Relaxed structures: RbLiF2

Films of RbLiF2 with (001) faces were cut to different thicknesses. Each has the bulk's composition, and bare surfaces. The in-plane lattice was held at the bulk's, and all atoms relaxed.

RbLiF2 (C2/c), relaxed in PBEsol (VASP):
{"group": "C2/c", "cell": {"a": 5.788, "b": 11.1, "c": 7.783, "beta": 96.44}, "sites": [["F", "4e", 0, 0.1107, 0.75], ["F", "4e", 0, 0.3104, 0.25], ["F", "8f", 0.2061, 0.3617, 0.9154], ["Li", "8f", 0.2419, 0.1983, 0.8603], ["Rb", "8f", 0.2324, 0.0906, 0.432]]}

The (001) surface of RbLiF2 (C2/c), 3.9 Å film, relaxed in PBEsol (VASP):
8
Lattice="6.2606 -0.0004 0 -2.6747 5.1323 0 0 0 15.8144" pbc="T T F"
F -0.591 4.736 6.587
Rb 0.008 2.138 6.67
Li 3.35 0.63 7.252
F 4.925 0.04 7.907
F 2.638 2.111 7.907
Li 1.832 3.542 8.563
Rb -1.521 5.072 9.144
F 0.266 3.093 9.228

The (001) surface of RbLiF2 (C2/c), 7.7 Å film, relaxed in PBEsol (VASP):
16
Lattice="6.2606 -0.0004 0 -2.6747 5.1323 0 0 0 19.6809" pbc="T T F"
F -0.646 4.709 6.526
Rb 0.126 2.097 6.614
Li 3.288 0.584 7.198
F 4.852 0.08 7.926
F 2.662 2.057 7.978
Li 1.954 3.548 8.739
F 0.203 2.95 9.193
Rb -1.557 5.084 9.278
Rb 4.338 1.592 10.403
F 2.578 3.725 10.487
Li 0.827 3.128 10.942
F 0.119 4.619 11.702
F 0.604 1.463 11.755
Li 2.168 0.959 12.483
Rb 2.655 4.579 13.067
F 3.428 1.967 13.154

The (001) surface of RbLiF2 (C2/c), 11.6 Å film, relaxed in PBEsol (VASP):
24
Lattice="6.2606 -0.0004 0 -2.6747 5.1323 0 0 0 23.5473" pbc="T T F"
F -0.657 4.712 6.527
Rb 0.128 2.097 6.612
Li 3.287 0.577 7.192
F 4.861 0.08 7.903
F 2.674 2.046 7.991
Li 1.976 3.554 8.721
F 0.218 2.969 9.179
Rb -1.548 5.094 9.3
Rb 4.323 1.554 10.382
F 2.592 3.766 10.473
Li 0.868 3.151 10.91
F 0.611 1.546 11.774
F 0.053 4.518 11.774
Li 2.074 0.837 12.638
F 3.566 1.897 13.074
Rb 2.745 4.583 13.166
Rb -0.392 2.876 14.247
F 1.553 0.407 14.369
Li 3.039 1.514 14.826
F 4.519 0.736 15.644
F 2.204 2.95 15.556
Li 1.35 4.293 16.356
Rb 0.786 0.834 16.935
F -0.194 3.824 17.02
